Relaxed structures: GaB5P6

The amount of O in GaB5P6 was varied, by putting it in place of one P atom (site 2 of 6) in cells of 36 and 12 atoms. In each cell the atoms and the lattice relaxed.

GaB5P6 (P3m1), relaxed in N12 (VASP):
{"group": "P3m1", "cell": {"a": 3.243, "c": 16.433}, "sites": [["B", "1b", "1/3", "2/3", 0.342], ["B", "1b", "1/3", "2/3", 0.6591], ["B", "1c", "2/3", "1/3", 0.1832], ["B", "1c", "2/3", "1/3", 0.5005], ["B", "1c", "2/3", "1/3", 0.8172], ["Ga", "1b", "1/3", "2/3", 0.0047], ["P", "1b", "1/3", "2/3", 0.145], ["P", "1b", "1/3", "2/3", 0.4616], ["P", "1b", "1/3", "2/3", 0.7787], ["P", "1c", "2/3", "1/3", 0.3032], ["P", "1c", "2/3", "1/3", 0.62], ["P", "1c", "2/3", "1/3", 0.935]]}

GaB5P6 (P3m1), relaxed in HISS (our DFT code):
{"group": "P3m1", "cell": {"a": 3.267, "c": 16.495}, "sites": [["B", "1b", "1/3", "2/3", 0.3416], ["B", "1b", "1/3", "2/3", 0.6597], ["B", "1c", "2/3", "1/3", 0.1823], ["B", "1c", "2/3", "1/3", 0.5007], ["B", "1c", "2/3", "1/3", 0.8181], ["Ga", "1b", "1/3", "2/3", 0.0033], ["P", "1b", "1/3", "2/3", 0.1437], ["P", "1b", "1/3", "2/3", 0.4615], ["P", "1b", "1/3", "2/3", 0.7796], ["P", "1c", "2/3", "1/3", 0.3024], ["P", "1c", "2/3", "1/3", 0.6205], ["P", "1c", "2/3", "1/3", 0.9367]]}

GaB5P6 (P3m1), relaxed in HSE06 (our DFT code):
{"group": "P3m1", "cell": {"a": 3.276, "c": 16.56}, "sites": [["B", "1b", "1/3", "2/3", 0.3418], ["B", "1b", "1/3", "2/3", 0.6594], ["B", "1c", "2/3", "1/3", 0.1828], ["B", "1c", "2/3", "1/3", 0.5006], ["B", "1c", "2/3", "1/3", 0.8177], ["Ga", "1b", "1/3", "2/3", 0.0037], ["P", "1b", "1/3", "2/3", 0.1444], ["P", "1b", "1/3", "2/3", 0.4615], ["P", "1b", "1/3", "2/3", 0.7791], ["P", "1c", "2/3", "1/3", 0.3028], ["P", "1c", "2/3", "1/3", 0.6203], ["P", "1c", "2/3", "1/3", 0.936]]}

O substituting for P (site 2 of 6) in GaB5P6 (P3m1), 5.56% O, relaxed in r2SCAN (our DFT code):
{"group": "P31m", "cell": {"a": 5.567, "c": 16.844}, "sites": [["B", "1a", 0, 0, 0.3452], ["B", "1a", 0, 0, 0.6569], ["B", "2b", "1/3", "2/3", 0.3423], ["B", "2b", "1/3", "2/3", 0.6578], ["B", "3c", 0, 0.666, 0.8143], ["B", "3c", 0, 0.6661, 0.5004], ["B", "3c", 0, 0.7067, 0.1861], ["Ga", "1a", 0, 0, 0.0206], ["Ga", "2b", "1/3", "2/3", 0.9996], ["O", "1a", 0, 0, 0.1737], ["P", "1a", 0, 0, 0.4621], ["P", "1a", 0, 0, 0.7745], ["P", "2b", "1/3", "2/3", 0.1419], ["P", "2b", "1/3", "2/3", 0.4607], ["P", "2b", "1/3", "2/3", 0.7758], ["P", "3c", 0, 0.666, 0.6182], ["P", "3c", 0, 0.6693, 0.3039], ["P", "3c", 0, 0.6883, 0.9306]]}

O substituting for P (site 2 of 6) in GaB5P6 (P3m1), 5.56% O, relaxed in PBEsol (our DFT code):
{"group": "P31m", "cell": {"a": 5.529, "c": 16.784}, "sites": [["B", "1a", 0, 0, 0.3448], ["B", "1a", 0, 0, 0.6562], ["B", "2b", "1/3", "2/3", 0.3422], ["B", "2b", "1/3", "2/3", 0.6577], ["B", "3c", 0, 0.2947, 0.1861], ["B", "3c", 0, 0.3331, 0.8139], ["B", "3c", 0, 0.3341, 0.5002], ["Ga", "1a", 0, 0, 0.0292], ["Ga", "2b", "1/3", "2/3", 0.9993], ["O", "1a", 0, 0, 0.1735], ["P", "1a", 0, 0, 0.4617], ["P", "1a", 0, 0, 0.7733], ["P", "2b", "1/3", "2/3", 0.1425], ["P", "2b", "1/3", "2/3", 0.4603], ["P", "2b", "1/3", "2/3", 0.7758], ["P", "3c", 0, 0.3008, 0.9301], ["P", "3c", 0, 0.3315, 0.3038], ["P", "3c", 0, 0.3343, 0.6178]]}

O substituting for P (site 2 of 6) in GaB5P6 (P3m1), 5.56% O, relaxed in N12 (VASP):
{"group": "P31m", "cell": {"a": 5.492, "c": 16.68}, "sites": [["B", "1a", 0, 0, 0.3454], ["B", "1a", 0, 0, 0.6564], ["B", "2b", "1/3", "2/3", 0.3427], ["B", "2b", "1/3", "2/3", 0.6576], ["B", "3c", 0, 0.2946, 0.1865], ["B", "3c", 0, 0.3336, 0.8135], ["B", "3c", 0, 0.334, 0.5004], ["Ga", "1a", 0, 0, 0.0256], ["Ga", "2b", "1/3", "2/3", 0.9994], ["O", "1a", 0, 0, 0.1747], ["P", "1a", 0, 0, 0.4621], ["P", "1a", 0, 0, 0.7735], ["P", "2b", "1/3", "2/3", 0.1423], ["P", "2b", "1/3", "2/3", 0.4608], ["P", "2b", "1/3", "2/3", 0.7754], ["P", "3c", 0, 0.3043, 0.9292], ["P", "3c", 0, 0.3314, 0.3043], ["P", "3c", 0, 0.3341, 0.618]]}

O substituting for P (site 2 of 6) in GaB5P6 (P3m1), 5.56% O, relaxed in HISS (our DFT code):
{"group": "P31m", "cell": {"a": 5.531, "c": 16.753}, "sites": [["B", "1a", 0, 0, 0.3433], ["B", "1a", 0, 0, 0.6545], ["B", "2b", "1/3", "2/3", 0.3425], ["B", "2b", "1/3", "2/3", 0.6575], ["B", "3c", 0, 0.2915, 0.8136], ["B", "3c", 0, 0.3339, 0.4996], ["B", "3c", 0, 0.334, 0.1862], ["Ga", "1a", 0, 0, 0.9803], ["Ga", "2b", "1/3", "2/3", 0.0002], ["O", "1a", 0, 0, 0.8246], ["P", "1a", 0, 0, 0.2257], ["P", "1a", 0, 0, 0.5378], ["P", "2b", "1/3", "2/3", 0.2245], ["P", "2b", "1/3", "2/3", 0.5392], ["P", "2b", "1/3", "2/3", 0.8577], ["P", "3c", 0, 0.3129, 0.07], ["P", "3c", 0, 0.3307, 0.6956], ["P", "3c", 0, 0.334, 0.3819]]}

O substituting for P (site 2 of 6) in GaB5P6 (P3m1), 5.56% O, relaxed in HSE06 (our DFT code):
{"group": "P31m", "cell": {"a": 5.549, "c": 16.817}, "sites": [["B", "1a", 0, 0, 0.3435], ["B", "1a", 0, 0, 0.6544], ["B", "2b", "1/3", "2/3", 0.3425], ["B", "2b", "1/3", "2/3", 0.6575], ["B", "3c", 0, 0.2916, 0.8134], ["B", "3c", 0, 0.3338, 0.1864], ["B", "3c", 0, 0.334, 0.4996], ["Ga", "1a", 0, 0, 0.978], ["Ga", "2b", "1/3", "2/3", 0.0007], ["O", "1a", 0, 0, 0.8251], ["P", "1a", 0, 0, 0.2261], ["P", "1a", 0, 0, 0.5377], ["P", "2b", "1/3", "2/3", 0.2246], ["P", "2b", "1/3", "2/3", 0.5392], ["P", "2b", "1/3", "2/3", 0.8574], ["P", "3c", 0, 0.3099, 0.0702], ["P", "3c", 0, 0.3307, 0.6956], ["P", "3c", 0, 0.3341, 0.382]]}

O substituting for P (site 2 of 6) in GaB5P6 (P3m1), 16.7% O, relaxed in r2SCAN (our DFT code):
12
Lattice="3.255 0 0 -1.6275 2.8189 0 0 0 15.9895" pbc="T T T"
Ga 0 1.879 0.369
O 0 1.879 2.276
B 1.627 0.94 2.686
P 1.627 0.94 4.638
B 0 1.879 5.288
P 0 1.879 7.277
B 1.627 0.94 7.935
P 1.627 0.94 9.923
B 0 1.879 10.581
P 0 1.879 12.567
B 1.627 0.94 13.215
P 1.627 0.94 15.184

O substituting for P (site 2 of 6) in GaB5P6 (P3m1), 16.7% O, relaxed in PBEsol (our DFT code):
12
Lattice="3.2047 0 0 -1.6023 2.7753 0 0 0 16.1431" pbc="T T T"
Ga 0 1.85 0.424
O 0 1.85 2.371
B 1.602 0.925 2.768
P 1.602 0.925 4.719
B 0 1.85 5.377
P 0 1.85 7.354
B 1.602 0.925 8.016
P 1.602 0.925 9.993
B 0 1.85 10.652
P 0 1.85 12.629
B 1.602 0.925 13.278
P 1.602 0.925 15.241

O substituting for P (site 2 of 6) in GaB5P6 (P3m1), 16.7% O, relaxed in N12 (VASP):
12
Lattice="3.1754 0 0 -1.5877 2.75 0 0 0 16.0741" pbc="T T T"
Ga 0 1.833 0.416
O 0 1.833 2.376
B 1.588 0.917 2.768
P 1.588 0.917 4.712
B 0 1.833 5.367
P 0 1.833 7.331
B 1.588 0.917 7.987
P 1.588 0.917 9.95
B 0 1.833 10.603
P 0 1.833 12.565
B 1.588 0.917 13.204
P 1.588 0.917 15.148

O substituting for P (site 2 of 6) in GaB5P6 (P3m1), 16.7% O, relaxed in HISS (our DFT code):
12
Lattice="3.2336 0 0 -1.6168 2.8004 0 0 0 15.8828" pbc="T T T"
Ga 0 1.867 0.375
O 0 1.867 2.274
B 1.617 0.933 2.66
P 1.617 0.933 4.609
B 0 1.867 5.252
P 0 1.867 7.228
B 1.617 0.933 7.879
P 1.617 0.933 9.856
B 0 1.867 10.508
P 0 1.867 12.481
B 1.617 0.933 13.121
P 1.617 0.933 15.083

O substituting for P (site 2 of 6) in GaB5P6 (P3m1), 16.7% O, relaxed in HSE06 (our DFT code):
12
Lattice="3.2439 0 0 -1.6219 2.8093 0 0 0 15.9549" pbc="T T T"
Ga 0 1.873 0.374
O 0 1.873 2.287
B 1.622 0.936 2.681
P 1.622 0.936 4.635
B 0 1.873 5.28
P 0 1.873 7.264
B 1.622 0.936 7.918
P 1.622 0.936 9.898
B 0 1.873 10.551
P 0 1.873 12.535
B 1.622 0.936 13.177
P 1.622 0.936 15.141
